Relaxed structures from a DFT study of Cl on C's site in C (Fd-3m)

They can include metastable forms and reference structures, such as a clean host or a free molecule. Learned potentials proposed many of the starting structures, and made any amorphous part.

A periodic cell (C127Cl, charge +3), relaxed in r2SCAN:
128
Lattice="7.1195 -7.1195 0 7.1195 0 7.1195 0 -7.1195 7.1195" pbc="T T T"
C 4.878 -3.987 1.345
C 3.137 -2.245 1.346
C 6.53 -5.647 1.474
C 1.477 -0.592 1.485
C 3.995 -4.892 2.225
C 2.228 -3.125 2.226
C 7.552 -8.485 2.256
C 5.754 -6.683 2.252
C 6.675 -7.563 3.131
C 4.877 -5.772 3.132
C 8.451 -5.787 3.129
C 3.118 -4.004 3.114
C 6.666 -3.986 3.132
C 1.35 -2.245 3.135
C 4.897 -2.225 3.114
C 3.137 -0.456 3.135
C 7.554 -10.234 4.004
C 5.778 -8.458 4.009
C 9.347 -8.456 4.015
C 4.004 -6.68 4.003
C 7.562 -6.675 4.016
C 2.228 -4.892 3.992
C 5.783 -4.893 4.013
C 4.006 -3.114 4.004
C 6.674 -9.341 4.897
C 4.896 -7.563 4.897
C 8.456 -7.565 4.9
C 3.137 -5.772 4.872
C 6.674 -5.784 4.9
C 10.231 -5.785 4.896
C 1.35 -3.983 4.873
C 4.898 -4.004 4.894
C 8.453 -4.006 4.896
C 3.118 -2.224 4.894
C 6.666 -2.243 4.875
C 4.877 -0.456 4.875
C 7.553 -11.983 5.752
C 5.778 -10.23 5.78
C 9.347 -10.223 5.781
C 4.006 -8.457 5.782
C 7.562 -8.452 5.786
C 11.115 -8.455 5.782
C 2.254 -6.678 5.752
C 5.785 -6.675 5.786
C 9.341 -6.673 5.786
C 4.015 -4.891 5.781
C 7.564 -4.896 5.786
C 5.783 -3.123 5.782
C 1.48 -5.634 6.522
C 6.529 -0.584 6.533
C 6.676 -11.108 6.675
C 4.897 -9.341 6.674
C 8.456 -9.338 6.673
C 3.129 -7.56 6.677
C 6.676 -7.563 6.675
C 10.229 -7.565 6.673
C 4.901 -5.783 6.673
C 8.454 -5.785 6.675
C 11.998 -5.785 6.675
C 3.137 -3.983 6.662
C 6.675 -4.01 6.674
C 10.232 -4.006 6.675
C 4.878 -2.242 6.662
C 8.451 -2.238 6.678
Cl 7.584 -13.794 7.565
C 5.755 -11.987 7.555
C 9.374 -11.982 7.566
C 4.004 -10.235 7.558
C 7.563 -10.223 7.562
C 11.124 -10.232 7.569
C 2.254 -8.485 7.561
C 5.785 -8.452 7.563
C 9.341 -8.452 7.564
C 12.874 -8.481 7.571
C 4.014 -6.674 7.563
C 7.563 -6.674 7.564
C 11.112 -6.674 7.564
C 5.785 -4.896 7.564
C 9.341 -4.896 7.563
C 7.563 -3.125 7.565
C 8.451 -11.11 8.45
C 3.129 -5.787 8.45
C 6.675 -9.338 8.453
C 10.231 -9.342 8.453
C 4.901 -7.564 8.454
C 8.454 -7.563 8.452
C 11.998 -7.563 8.452
C 6.676 -5.785 8.452
C 10.229 -5.783 8.454
C 4.896 -4.007 8.452
C 8.456 -4.01 8.455
C 6.676 -2.24 8.452
C 11.125 -12.011 9.346
C 5.783 -10.225 9.345
C 9.344 -10.231 9.346
C 12.897 -10.238 9.347
C 4.015 -8.456 9.346
C 7.563 -8.452 9.341
C 11.117 -8.457 9.346
C 5.785 -6.673 9.341
C 9.341 -6.674 9.341
C 7.562 -4.896 9.342
C 9.373 -13.789 9.376
C 7.565 -11.986 9.372
C 10.233 -11.124 10.233
C 8.453 -9.342 10.231
C 12.012 -9.345 10.234
C 6.675 -7.564 10.227
C 10.231 -7.563 10.231
C 4.896 -5.785 10.23
C 8.456 -5.783 10.227
C 6.674 -4.007 10.231
C 11.124 -13.787 11.124
C 9.344 -12.011 11.127
C 12.898 -12.01 11.118
C 7.566 -10.234 11.123
C 11.12 -10.234 11.123
C 5.784 -8.456 11.114
C 9.344 -8.457 11.12
C 7.563 -6.673 11.112
C 12.012 -11.123 12.012
C 10.233 -9.344 12.013
C 8.451 -7.56 11.998
C 6.676 -5.785 11.996
C 12.874 -13.785 12.875
C 11.117 -12.01 12.899
C 9.344 -10.237 12.901
C 7.565 -8.482 12.875

A periodic cell (C127Cl, charge +1), relaxed in r2SCAN:
128
Lattice="7.1195 -7.1195 0 7.1195 0 7.1195 0 -7.1195 7.1195" pbc="T T T"
Cl 7.378 -6.85 0.624
C 4.866 -3.974 1.339
C 3.135 -2.243 1.341
C 6.542 -5.561 1.484
C 1.524 -0.58 1.47
C 3.99 -4.885 2.231
C 2.227 -3.124 2.232
C 7.595 -8.488 2.263
C 5.75 -6.629 2.262
C 6.687 -7.545 3.118
C 4.866 -5.768 3.145
C 8.454 -5.776 3.124
C 3.111 -4.004 3.12
C 6.671 -3.972 3.145
C 1.346 -2.247 3.142
C 4.894 -2.22 3.117
C 3.134 -0.445 3.139
C 7.561 -10.237 4.013
C 9.346 -8.456 4.019
C 5.786 -8.444 4.001
C 3.993 -6.669 4.014
C 7.565 -6.664 4.013
C 2.217 -4.893 4.007
C 5.776 -4.884 4.019
C 3.999 -3.113 4.008
C 6.675 -9.336 4.895
C 4.895 -7.557 4.895
C 8.455 -7.559 4.9
C 3.114 -5.782 4.893
C 6.673 -5.777 4.901
C 10.234 -5.779 4.896
C 1.331 -3.996 4.892
C 4.89 -4.003 4.9
C 8.454 -4.001 4.896
C 3.112 -2.225 4.9
C 6.672 -2.247 4.869
C 4.868 -0.444 4.872
C 7.554 -12.005 5.782
C 5.781 -10.224 5.783
C 9.338 -10.231 5.789
C 11.11 -8.455 5.783
C 4.006 -8.449 5.783
C 7.562 -8.447 5.786
C 2.221 -6.675 5.782
C 5.782 -6.669 5.787
C 9.341 -6.668 5.786
C 3.999 -4.893 5.788
C 7.563 -4.891 5.787
C 5.777 -3.123 5.78
C 6.549 -0.586 6.465
C 1.403 -5.703 6.6
C 6.671 -11.106 6.68
C 4.895 -9.337 6.675
C 8.453 -9.336 6.676
C 3.122 -7.56 6.679
C 6.674 -7.559 6.676
C 10.23 -7.558 6.674
C 4.895 -5.779 6.676
C 8.454 -5.78 6.676
C 12.01 -5.779 6.676
C 3.115 -3.998 6.678
C 6.673 -4.005 6.674
C 10.234 -4.001 6.675
C 4.867 -2.25 6.665
C 8.455 -2.23 6.67
C 12.869 -8.487 7.527
C 5.752 -11.957 7.576
C 9.342 -12.005 7.57
C 3.999 -10.227 7.566
C 7.561 -10.221 7.566
C 11.112 -10.237 7.565
C 2.267 -8.481 7.57
C 5.782 -8.447 7.565
C 9.341 -8.447 7.565
C 4.008 -6.67 7.565
C 7.562 -6.67 7.565
C 11.119 -6.666 7.561
C 5.783 -4.892 7.566
C 9.341 -4.89 7.564
C 7.566 -3.118 7.56
C 12.017 -7.545 8.441
C 6.686 -2.224 8.441
C 8.45 -11.106 8.457
C 6.672 -9.334 8.456
C 10.234 -9.335 8.453
C 4.897 -7.56 8.456
C 8.454 -7.558 8.454
C 3.123 -5.783 8.455
C 6.675 -5.78 8.454
C 10.23 -5.778 8.454
C 4.895 -4 8.452
C 8.455 -4.005 8.455
C 11.125 -12.007 9.344
C 9.344 -10.223 9.345
C 12.905 -10.226 9.341
C 7.561 -8.447 9.342
C 11.128 -8.444 9.34
C 5.782 -6.669 9.343
C 9.342 -6.669 9.342
C 7.562 -4.891 9.344
C 9.385 -13.794 9.374
C 7.556 -11.951 9.382
C 5.777 -10.217 9.35
C 4.013 -8.454 9.35
C 10.236 -11.117 10.233
C 8.453 -9.336 10.232
C 12.019 -9.334 10.229
C 6.673 -7.56 10.229
C 10.235 -7.557 10.231
C 4.894 -5.78 10.233
C 8.453 -5.781 10.232
C 6.675 -4 10.232
C 11.119 -13.789 11.124
C 9.344 -12.006 11.127
C 12.901 -12.007 11.12
C 7.561 -10.228 11.126
C 11.124 -10.225 11.121
C 5.779 -8.454 11.114
C 9.345 -8.449 11.118
C 7.561 -6.67 11.117
C 12.015 -11.116 12.011
C 10.236 -9.337 12.012
C 8.45 -7.562 12.001
C 6.671 -5.784 12.003
C 7.557 -8.485 12.849
C 12.873 -13.798 12.856
C 11.123 -12.007 12.902
C 9.345 -10.233 12.901

A periodic cell (C127Cl, charge -1), relaxed in r2SCAN:
128
Lattice="7.1195 -7.1195 0 7.1195 0 7.1195 0 -7.1195 7.1195" pbc="T T T"
C 4.884 -3.994 1.321
C 3.122 -2.231 1.32
C 1.381 -0.496 1.337
C 6.537 -5.629 1.517
C 7.545 -8.448 2.202
C 5.772 -6.649 2.237
C 4.002 -4.896 2.219
C 2.224 -3.115 2.212
C 6.671 -7.555 3.102
C 4.88 -5.799 3.122
C 8.446 -5.778 3.102
C 3.118 -4.002 3.102
C 6.69 -3.985 3.127
C 1.332 -2.22 3.097
C 4.893 -2.227 3.102
C 3.109 -0.441 3.095
C 7.57 -10.226 3.994
C 5.791 -8.455 4.002
C 9.338 -8.45 3.988
C 4.01 -6.669 4.002
C 7.564 -6.674 3.993
C 2.239 -4.887 3.994
C 5.787 -4.896 3.999
C 4.005 -3.116 3.996
C 6.681 -9.346 4.893
C 4.902 -7.565 4.89
C 8.454 -7.563 4.886
C 3.158 -5.776 4.867
C 6.678 -5.786 4.889
C 10.237 -5.79 4.893
C 1.354 -3.979 4.874
C 4.904 -4.013 4.887
C 8.457 -4.011 4.89
C 6.67 -2.269 4.865
C 3.111 -2.221 4.881
C 4.868 -0.464 4.87
C 7.628 -11.975 5.785
C 5.8 -10.244 5.793
C 9.359 -10.218 5.778
C 4.016 -8.455 5.784
C 7.568 -8.454 5.782
C 11.106 -8.471 5.777
C 5.791 -6.677 5.78
C 9.344 -6.679 5.782
C 2.303 -6.616 5.759
C 4.028 -4.883 5.777
C 7.566 -4.902 5.78
C 5.773 -3.139 5.776
C 1.606 -5.567 6.593
C 6.459 -0.724 6.585
C 6.701 -11.135 6.691
C 4.904 -9.348 6.675
C 8.462 -9.341 6.674
C 3.135 -7.552 6.667
C 6.68 -7.566 6.673
C 10.232 -7.571 6.673
C 4.908 -5.783 6.671
C 8.457 -5.79 6.673
C 12.03 -5.811 6.691
C 3.163 -3.962 6.682
C 6.675 -4.018 6.67
C 10.24 -4.014 6.675
C 4.852 -2.274 6.682
C 8.444 -2.246 6.667
Cl 0.509 -6.754 7.182
C 2.239 -8.471 7.547
C 5.784 -12.01 7.6
C 9.431 -11.93 7.567
C 4 -10.231 7.562
C 7.576 -10.233 7.571
C 11.126 -10.237 7.565
C 5.792 -8.457 7.565
C 9.345 -8.455 7.567
C 12.82 -8.545 7.564
C 4.019 -6.669 7.563
C 7.569 -6.679 7.566
C 11.124 -6.688 7.569
C 5.789 -4.9 7.566
C 9.346 -4.903 7.565
C 7.558 -3.13 7.563
C 8.471 -11.11 8.463
C 6.683 -9.343 8.458
C 10.237 -9.344 8.462
C 4.904 -7.563 8.452
C 8.459 -7.567 8.46
C 12.006 -7.578 8.458
C 3.139 -5.767 8.451
C 6.68 -5.79 8.457
C 10.235 -5.792 8.457
C 4.901 -4.011 8.46
C 8.454 -4.014 8.452
C 6.657 -2.25 8.45
C 9.334 -13.775 9.32
C 5.785 -10.232 9.341
C 4.003 -8.454 9.331
C 7.541 -11.996 9.359
C 11.137 -12.016 9.356
C 9.346 -10.227 9.355
C 12.905 -10.25 9.355
C 7.567 -8.456 9.351
C 11.12 -8.456 9.353
C 5.792 -6.679 9.351
C 9.346 -6.678 9.351
C 7.569 -4.903 9.351
C 10.24 -11.125 10.242
C 8.458 -9.343 10.246
C 12.017 -9.349 10.241
C 6.679 -7.57 10.242
C 10.235 -7.566 10.245
C 4.906 -5.791 10.245
C 8.461 -5.789 10.242
C 6.681 -4.016 10.245
C 11.113 -13.802 11.111
C 9.344 -12.02 11.122
C 7.557 -10.238 11.124
C 11.131 -10.241 11.135
C 5.777 -8.47 11.113
C 9.341 -8.453 11.138
C 7.572 -6.685 11.139
C 12.919 -12.03 11.15
C 12.027 -11.136 12.029
C 10.238 -9.347 12.02
C 8.448 -7.558 12.038
C 6.706 -5.818 12.054
C 12.862 -13.862 12.901
C 11.135 -12.031 12.913
C 9.345 -10.248 12.903
C 7.51 -8.535 12.878

A periodic cell (C127Cl, charge -1, atomic moments summing to 1.3 μB), relaxed in r2SCAN:
128
Lattice="7.1195 -7.1195 0 7.1195 0 7.1195 0 -7.1195 7.1195" pbc="T T T"
C 4.883 -3.992 1.321
C 3.135 -2.244 1.321
C 6.531 -5.627 1.494
C 1.497 -0.597 1.483
C 7.575 -8.469 2.227
C 5.777 -6.67 2.231
C 4.004 -4.898 2.218
C 2.229 -3.122 2.217
C 6.683 -7.564 3.104
C 4.888 -5.796 3.118
C 8.457 -5.789 3.105
C 3.121 -4.007 3.105
C 6.688 -3.997 3.119
C 1.333 -2.239 3.118
C 4.898 -2.23 3.104
C 3.13 -0.441 3.118
C 7.571 -10.229 3.997
C 5.791 -8.455 4.001
C 9.345 -8.455 3.998
C 4.014 -6.671 3.999
C 7.568 -6.678 3.997
C 2.238 -4.888 3.995
C 5.789 -4.9 4
C 4.008 -3.119 3.997
C 6.683 -9.345 4.892
C 4.902 -7.566 4.891
C 8.458 -7.567 4.89
C 3.153 -5.778 4.871
C 6.681 -5.789 4.89
C 10.236 -5.791 4.892
C 1.352 -3.97 4.866
C 4.904 -4.014 4.888
C 8.457 -4.01 4.891
C 6.669 -2.267 4.865
C 3.114 -2.225 4.887
C 4.857 -0.461 4.862
C 7.631 -11.954 5.757
C 5.795 -10.237 5.787
C 9.36 -10.218 5.778
C 4.008 -8.451 5.787
C 7.568 -8.454 5.783
C 11.106 -8.471 5.776
C 5.79 -6.677 5.782
C 9.344 -6.679 5.783
C 2.289 -6.616 5.768
C 4.027 -4.886 5.779
C 7.566 -4.901 5.782
C 5.774 -3.139 5.777
C 6.431 -0.705 6.545
C 1.583 -5.547 6.565
C 6.7 -11.123 6.678
C 4.902 -9.345 6.674
C 8.464 -9.34 6.673
C 6.68 -7.565 6.673
C 10.231 -7.572 6.672
C 3.126 -7.549 6.678
C 4.907 -5.784 6.674
C 8.457 -5.789 6.673
C 12.016 -5.809 6.676
C 3.161 -3.966 6.683
C 6.675 -4.016 6.672
C 10.237 -4.011 6.673
C 4.854 -2.272 6.682
C 8.439 -2.233 6.677
Cl 7.54 -13.797 7.156
C 5.772 -12 7.574
C 9.423 -11.942 7.563
C 4.007 -10.238 7.559
C 7.575 -10.229 7.566
C 11.126 -10.238 7.564
C 2.243 -8.472 7.573
C 5.791 -8.455 7.564
C 9.345 -8.455 7.567
C 12.83 -8.536 7.558
C 4.016 -6.67 7.567
C 7.567 -6.678 7.567
C 11.12 -6.686 7.564
C 5.789 -4.899 7.567
C 9.345 -4.901 7.564
C 7.56 -3.126 7.566
C 8.471 -11.112 8.456
C 6.683 -9.343 8.455
C 10.237 -9.345 8.459
C 4.904 -7.565 8.454
C 8.458 -7.566 8.459
C 12.007 -7.579 8.452
C 3.134 -5.775 8.454
C 6.68 -5.788 8.458
C 10.235 -5.792 8.454
C 4.901 -4.009 8.46
C 8.457 -4.013 8.454
C 6.668 -2.24 8.451
C 9.361 -13.803 9.348
C 5.787 -10.235 9.337
C 4.011 -8.459 9.337
C 5.79 -6.679 9.349
C 7.568 -4.901 9.349
C 7.561 -12.003 9.352
C 11.135 -12.018 9.353
C 9.347 -10.227 9.353
C 12.909 -10.244 9.351
C 7.567 -8.455 9.35
C 11.12 -8.456 9.352
C 9.345 -6.677 9.35
C 10.24 -11.124 10.24
C 8.457 -9.342 10.245
C 12.018 -9.348 10.238
C 6.678 -7.569 10.241
C 10.234 -7.565 10.244
C 4.904 -5.789 10.242
C 8.459 -5.788 10.241
C 6.68 -4.013 10.242
C 11.117 -13.802 11.116
C 9.345 -12.02 11.121
C 12.914 -12.025 11.141
C 7.559 -10.245 11.117
C 11.127 -10.237 11.133
C 5.776 -8.47 11.112
C 9.338 -8.449 11.143
C 7.566 -6.678 11.139
C 12.023 -11.131 12.022
C 10.234 -9.344 12.022
C 8.441 -7.552 12.045
C 6.694 -5.806 12.041
C 12.84 -13.862 12.87
C 11.127 -12.025 12.906
C 9.34 -10.239 12.907
C 7.504 -8.525 12.879

A periodic cell (C127Cl, charge -3), relaxed in r2SCAN:
128
Lattice="7.1195 -7.1195 0 7.1195 0 7.1195 0 -7.1195 7.1195" pbc="T T T"
Cl 7.049 -6.672 0.442
C 4.867 -3.964 1.342
C 3.127 -2.236 1.318
C 1.535 -0.609 1.493
C 6.534 -5.534 1.582
C 7.601 -8.453 2.223
C 3.993 -4.883 2.236
C 2.221 -3.114 2.221
C 5.752 -6.608 2.291
C 6.682 -7.54 3.108
C 8.461 -5.774 3.115
C 3.104 -4.003 3.115
C 6.688 -3.968 3.15
C 1.322 -2.23 3.12
C 4.893 -2.22 3.108
C 3.123 -0.427 3.124
C 4.867 -5.776 3.153
C 7.567 -10.234 4.004
C 9.34 -8.45 4.003
C 5.794 -8.445 3.999
C 4.004 -6.668 4.007
C 7.569 -6.665 4.003
C 2.221 -4.898 4.005
C 5.778 -4.881 4.022
C 3.997 -3.114 4.004
C 6.681 -9.344 4.893
C 4.898 -7.562 4.892
C 8.459 -7.56 4.895
C 3.124 -5.802 4.885
C 6.678 -5.78 4.897
C 10.247 -5.785 4.895
C 1.322 -3.998 4.888
C 4.893 -4.01 4.899
C 8.465 -4.005 4.895
C 6.688 -2.261 4.857
C 3.104 -2.225 4.893
C 4.866 -0.453 4.853
C 7.6 -12.014 5.786
C 5.795 -10.238 5.793
C 9.341 -10.234 5.788
C 7.569 -8.453 5.785
C 11.112 -8.465 5.772
C 4.007 -8.449 5.789
C 2.236 -6.65 5.784
C 5.786 -6.673 5.786
C 9.351 -6.674 5.784
C 4.002 -4.896 5.787
C 7.569 -4.895 5.784
C 5.778 -3.133 5.771
C 6.534 -0.696 6.425
C 1.533 -5.621 6.516
C 6.682 -11.13 6.697
C 4.898 -9.345 6.675
C 8.459 -9.341 6.678
C 3.111 -7.564 6.675
C 6.679 -7.564 6.674
C 10.241 -7.564 6.673
C 4.897 -5.786 6.675
C 8.463 -5.784 6.673
C 12.046 -5.804 6.692
C 3.125 -3.993 6.692
C 6.679 -4.008 6.669
C 10.247 -4.006 6.674
C 4.867 -2.265 6.666
C 8.46 -2.226 6.664
C 9.357 -12.011 7.542
C 12.872 -8.522 7.497
C 5.752 -11.946 7.628
C 4.005 -10.231 7.57
C 7.569 -10.233 7.573
C 11.124 -10.237 7.557
C 2.239 -8.457 7.586
C 5.786 -8.452 7.564
C 9.351 -8.454 7.563
C 4 -6.674 7.564
C 7.569 -6.674 7.563
C 11.135 -6.674 7.563
C 5.787 -4.896 7.562
C 9.351 -4.894 7.564
C 7.569 -3.115 7.555
C 12.045 -7.545 8.434
C 8.46 -4.007 8.45
C 6.683 -2.218 8.429
C 8.462 -11.121 8.464
C 6.678 -9.339 8.458
C 10.247 -9.341 8.453
C 4.897 -7.563 8.452
C 8.463 -7.564 8.454
C 3.112 -5.784 8.453
C 6.678 -5.785 8.454
C 10.242 -5.784 8.454
C 4.899 -4.003 8.452
C 9.356 -13.816 9.344
C 11.127 -12.018 9.338
C 9.352 -10.229 9.341
C 12.915 -10.23 9.333
C 4.003 -8.451 9.341
C 7.569 -8.454 9.343
C 11.136 -8.447 9.336
C 5.786 -6.676 9.342
C 9.351 -6.674 9.344
C 7.569 -4.896 9.342
C 7.563 -11.951 9.405
C 5.778 -10.216 9.356
C 10.245 -11.123 10.233
C 8.464 -9.342 10.233
C 12.027 -9.339 10.227
C 6.679 -7.568 10.23
C 10.247 -7.564 10.232
C 4.899 -5.785 10.235
C 8.459 -5.788 10.232
C 6.682 -4.003 10.235
C 11.124 -13.799 11.119
C 9.351 -12.016 11.127
C 12.915 -12.023 11.128
C 7.562 -10.234 11.123
C 11.134 -10.233 11.123
C 5.778 -8.467 11.105
C 9.351 -8.45 11.121
C 7.569 -6.683 11.124
C 12.027 -11.129 12.018
C 10.245 -9.344 12.013
C 8.46 -7.573 12.013
C 6.683 -5.808 12.02
C 12.871 -13.861 12.835
C 7.562 -8.517 12.841
C 11.135 -12.02 12.91
C 9.351 -10.237 12.907

A periodic cell (C127Cl, charge -2, atomic moments summing to 0.7 μB), relaxed in r2SCAN:
128
Lattice="7.1195 -7.1195 0 7.1195 0 7.1195 0 -7.1195 7.1195" pbc="T T T"
Cl 7.098 -6.674 0.444
C 4.866 -3.965 1.343
C 3.124 -2.236 1.321
C 1.506 -0.59 1.476
C 6.552 -5.537 1.579
C 7.591 -8.457 2.226
C 3.993 -4.883 2.235
C 2.221 -3.115 2.221
C 5.757 -6.608 2.289
C 6.684 -7.541 3.109
C 8.459 -5.773 3.121
C 3.105 -4.003 3.115
C 1.325 -2.232 3.122
C 4.893 -2.22 3.11
C 3.123 -0.432 3.123
C 4.866 -5.773 3.153
C 6.687 -3.965 3.153
C 7.567 -10.234 4.004
C 9.34 -8.451 4.004
C 5.794 -8.445 4
C 4.002 -6.667 4.01
C 7.569 -6.665 4.005
C 2.221 -4.897 4.004
C 5.778 -4.881 4.022
C 3.997 -3.114 4.004
C 6.68 -9.344 4.894
C 4.898 -7.562 4.894
C 8.458 -7.561 4.896
C 3.122 -5.797 4.884
C 6.678 -5.78 4.898
C 10.247 -5.786 4.897
C 1.325 -3.997 4.886
C 4.893 -4.008 4.898
C 8.463 -4.006 4.894
C 6.687 -2.264 4.855
C 3.105 -2.226 4.893
C 4.866 -0.455 4.855
C 7.59 -12.01 5.782
C 5.794 -10.237 5.792
C 9.341 -10.233 5.786
C 4.007 -8.451 5.787
C 7.567 -8.452 5.785
C 11.113 -8.465 5.772
C 2.235 -6.659 5.78
C 5.786 -6.672 5.785
C 9.351 -6.675 5.784
C 4.003 -4.895 5.786
C 7.569 -4.895 5.784
C 5.778 -3.133 5.771
C 6.552 -0.692 6.428
C 1.506 -5.638 6.532
C 6.684 -11.128 6.697
C 4.898 -9.344 6.676
C 8.458 -9.341 6.677
C 3.112 -7.562 6.677
C 6.678 -7.563 6.675
C 10.243 -7.565 6.673
C 4.896 -5.785 6.675
C 8.462 -5.784 6.674
C 12.043 -5.802 6.692
C 3.124 -3.993 6.687
C 6.678 -4.009 6.67
C 10.248 -4.008 6.675
C 4.866 -2.264 6.664
C 8.46 -2.233 6.662
C 9.355 -12.008 7.548
C 12.877 -8.519 7.499
C 5.757 -11.948 7.628
C 4.002 -10.228 7.571
C 7.569 -10.231 7.573
C 11.121 -10.24 7.556
C 2.236 -8.46 7.579
C 5.786 -8.452 7.566
C 9.351 -8.453 7.563
C 4 -6.674 7.564
C 7.569 -6.674 7.563
C 11.136 -6.674 7.564
C 5.786 -4.896 7.561
C 9.351 -4.895 7.564
C 7.569 -3.116 7.554
C 12.043 -7.546 8.435
C 6.684 -2.22 8.43
C 8.46 -11.115 8.465
C 6.678 -9.339 8.458
C 10.248 -9.34 8.451
C 4.896 -7.563 8.452
C 8.462 -7.563 8.453
C 3.112 -5.787 8.45
C 6.678 -5.785 8.453
C 10.243 -5.783 8.454
C 4.898 -4.004 8.452
C 8.458 -4.007 8.45
C 9.354 -13.81 9.347
C 11.126 -12.017 9.34
C 9.353 -10.226 9.341
C 12.913 -10.231 9.335
C 4.003 -8.453 9.342
C 7.569 -8.453 9.343
C 11.14 -8.446 9.335
C 5.786 -6.676 9.342
C 9.351 -6.673 9.342
C 7.568 -4.896 9.342
C 7.563 -11.945 9.411
C 5.778 -10.216 9.356
C 10.244 -11.123 10.234
C 8.463 -9.342 10.232
C 12.028 -9.339 10.228
C 6.678 -7.568 10.229
C 10.247 -7.562 10.23
C 4.898 -5.786 10.233
C 8.458 -5.787 10.231
C 6.68 -4.005 10.233
C 11.121 -13.8 11.117
C 9.352 -12.016 11.129
C 12.913 -12.022 11.127
C 7.562 -10.234 11.123
C 11.135 -10.233 11.123
C 5.778 -8.467 11.105
C 9.353 -8.452 11.117
C 7.569 -6.684 11.122
C 12.028 -11.128 12.018
C 10.243 -9.344 12.013
C 8.459 -7.576 12.006
C 6.684 -5.808 12.018
C 12.876 -13.859 12.838
C 7.562 -8.523 12.835
C 11.14 -12.022 12.911
C 9.353 -10.241 12.905

A periodic cell (C127Cl, atomic moments summing to 0.7 μB), relaxed in r2SCAN:
128
Lattice="7.1195 -7.1195 0 7.1195 0 7.1195 0 -7.1195 7.1195" pbc="T T T"
C 3.099 -2.215 1.333
C 4.875 -3.971 1.351
C 1.346 -0.501 1.397
C 6.601 -5.559 1.601
C 7.545 -8.469 2.245
C 3.995 -4.882 2.237
C 2.213 -3.11 2.225
C 5.761 -6.615 2.3
C 6.669 -7.545 3.137
C 8.452 -5.76 3.142
C 3.106 -3.996 3.115
C 1.324 -2.227 3.123
C 4.884 -2.215 3.11
C 3.099 -0.437 3.111
C 4.868 -5.769 3.155
C 6.681 -3.954 3.163
C 7.555 -10.226 4.002
C 5.781 -8.448 4.016
C 9.332 -8.448 4.006
C 3.997 -6.666 4.013
C 7.563 -6.663 4.022
C 2.219 -4.887 3.999
C 5.776 -4.877 4.027
C 3.995 -3.109 4.005
C 6.681 -2.267 4.85
C 6.673 -9.339 4.903
C 4.89 -7.558 4.903
C 8.455 -7.557 4.904
C 3.122 -5.783 4.88
C 6.671 -5.776 4.907
C 10.247 -5.784 4.906
C 1.328 -3.98 4.876
C 4.888 -4.004 4.9
C 8.46 -4.005 4.9
C 3.106 -2.219 4.892
C 4.875 -0.456 4.867
C 7.576 -11.992 5.769
C 5.788 -10.233 5.797
C 9.338 -10.223 5.783
C 3.999 -8.451 5.789
C 11.114 -8.461 5.778
C 7.562 -8.447 5.792
C 2.233 -6.662 5.764
C 5.78 -6.67 5.792
C 9.35 -6.672 5.792
C 3.998 -4.89 5.786
C 7.566 -4.894 5.79
C 5.776 -3.131 5.773
C 1.495 -5.626 6.523
C 6.6 -0.707 6.455
C 6.686 -11.118 6.698
C 4.892 -9.338 6.681
C 8.457 -9.334 6.68
C 3.104 -7.553 6.673
C 6.673 -7.559 6.68
C 10.244 -7.562 6.677
C 4.889 -5.781 6.677
C 8.46 -5.783 6.679
C 12.056 -5.806 6.703
C 3.122 -3.984 6.679
C 6.671 -4.011 6.672
C 10.247 -4.01 6.68
C 4.867 -2.26 6.665
C 8.452 -2.247 6.656
C 12.879 -8.524 7.511
C 2.203 -8.448 7.549
Cl 7.242 -13.838 7.611
C 5.783 -11.965 7.627
C 9.353 -11.987 7.559
C 3.992 -10.219 7.571
C 7.568 -10.22 7.575
C 11.117 -10.237 7.562
C 5.78 -8.447 7.569
C 9.35 -8.447 7.567
C 3.994 -6.669 7.565
C 7.565 -6.671 7.567
C 11.141 -6.675 7.57
C 5.78 -4.896 7.566
C 9.35 -4.896 7.568
C 7.563 -3.126 7.559
C 12.043 -7.548 8.443
C 3.104 -5.777 8.448
C 6.669 -2.241 8.441
C 8.458 -11.099 8.471
C 6.673 -9.333 8.461
C 10.245 -9.335 8.455
C 4.887 -7.558 8.454
C 8.459 -7.559 8.456
C 6.673 -5.784 8.455
C 10.244 -5.781 8.458
C 4.89 -4.007 8.454
C 8.455 -4.008 8.453
C 9.322 -13.772 9.344
C 11.119 -12.013 9.347
C 9.354 -10.219 9.348
C 12.901 -10.24 9.344
C 3.989 -8.445 9.34
C 7.566 -8.448 9.344
C 11.142 -8.445 9.341
C 5.78 -6.673 9.344
C 9.35 -6.671 9.343
C 7.562 -4.896 9.343
C 7.569 -11.923 9.436
C 5.777 -10.211 9.359
C 10.24 -11.118 10.24
C 8.46 -9.338 10.234
C 12.022 -9.34 10.236
C 6.673 -7.565 10.229
C 10.245 -7.559 10.231
C 4.892 -5.785 10.234
C 8.457 -5.784 10.23
C 6.673 -4.008 10.235
C 11.112 -13.794 11.115
C 9.355 -12.01 11.141
C 12.907 -12.021 11.13
C 7.563 -10.231 11.126
C 11.132 -10.233 11.129
C 5.777 -8.463 11.107
C 9.354 -8.452 11.115
C 7.568 -6.679 11.117
C 12.027 -11.127 12.023
C 10.24 -9.345 12.015
C 8.457 -7.575 11.996
C 6.686 -5.802 12.015
C 7.569 -8.541 12.819
C 12.902 -13.851 12.861
C 11.15 -12.023 12.919
C 9.355 -10.246 12.905
